Relaxed structures: Ba2BiSbS6

A uniaxial stress strained Ba2BiSbS6 along [100]. Positive strain is tensile. Indices refer to the conventional cell of the ordered crystal (C2/m). The atoms and the rest of the lattice relaxed, so that the only stress is the imposed one.

Ba2BiSbS6 (C2/m), +1.5% uniaxial strain along [100], relaxed in PBE (GPAW):
{"group": "C2/m", "cell": {"a": 12.677, "b": 7.2, "c": 7.456, "beta": 125.21}, "sites": [["Ba", "4i", 0.25, 0.5, 0.2626], ["Bi", "2a", 0, 0, 0], ["S", "4i", 0.2375, 0.5, 0.8288], ["S", "8j", 0.0555, 0.2563, 0.3199], ["Sb", "2d", 0, 0.5, 0.5]]}

Ba2BiSbS6 (C2/m), +3% uniaxial strain along [100], relaxed in PBE (GPAW):
{"group": "C2/m", "cell": {"a": 12.709, "b": 7.2, "c": 7.471, "beta": 125.26}, "sites": [["Ba", "4i", 0.246, 0.5, 0.2325], ["Bi", "2a", 0, 0, 0], ["S", "4i", 0.2382, 0.5, 0.6458], ["S", "8j", 0.0547, 0.2573, 0.7905], ["Sb", "2d", 0, 0.5, 0.5]]}

Ba2BiSbS6 (C2/m), +4.5% uniaxial strain along [100], relaxed in PBE (GPAW):
{"group": "C2/m", "cell": {"a": 12.566, "b": 7.202, "c": 7.489, "beta": 124.25}, "sites": [["Ba", "4i", 0.2421, 0.5, 0.2279], ["Bi", "2a", 0, 0, 0], ["S", "4i", 0.2389, 0.5, 0.645], ["S", "8j", 0.0537, 0.2583, 0.7901], ["Sb", "2d", 0, 0.5, 0.5]]}

Ba2BiSbS6 (C2/m), +4.5% uniaxial strain along [100], other dimensions held, relaxed in PBE (GPAW):
{"group": "C2/m", "cell": {"a": 13.042, "b": 7.199, "c": 7.553, "beta": 125.34}, "sites": [["Ba", "4i", 0.248, 0.5, 0.2335], ["Bi", "2a", 0, 0, 0], ["S", "4i", 0.2369, 0.5, 0.6459], ["S", "8j", 0.0559, 0.2564, 0.7908], ["Sb", "2d", 0, 0.5, 0.5]]}
